Trigonal TaWCO from first principles

TaWCO was built from TaWCN (P3m1; itself made from WN by substitution) by replacing N by O.

Method
The geometry is from PBE (VASP, 520 eV cutoff) under symmetry constraints. Values from the machine-learned potential PET-OMAD-S follow a separate relaxation.

Computing times, on virtual CPUs of a shared server
Method | k-points | One run
PBE (VASP) | 13×13×6 | 65 s on 1 CPU
PET-OMAD-S | n/a | under 1 s on 1 CPU
One run is the wall time to compute the 4-atom cell from scratch, at fixed geometry with those k-points, plus any analysis of its bands, orbitals and charges, which differs between methods.

The density of states is a broadened average over interpolated bands, and can be 20% or more from the value at the Fermi level itself. The formation energy's elemental references include diamond-cubic C. The Fermi velocity is from interpolated bands, which at times puts it 10 to 20% too low.

Structure
The crystal is trigonal (P3m1). Its primitive cell in fractional coordinates:
a, b, c = 3.031, 3.031, 6.476 Å; α, β, γ = 90°, 90°, 120°
C 0.3333 0.6667 0.021
O 0.6667 0.3333 0.5355
Ta 0.3333 0.6667 0.3344
W 0.6667 0.3333 0.8592

Stability
At 0 K, PET-OMAD-S finds it unstable against strain.

Properties
Property | PBE | PET-OMAD-S
Formation energy (eV/atom) | −0.496 | n/a
Volume per atom (Å³) | 12.88 | 12.46
Density of states at E_F (states/eV per atom) | 0.81 | n/a
Mean Fermi velocity (10⁵ m/s) | 2.0 | n/a

It has no band gap in PBE, and the states at the Fermi level are mainly W d and Ta d.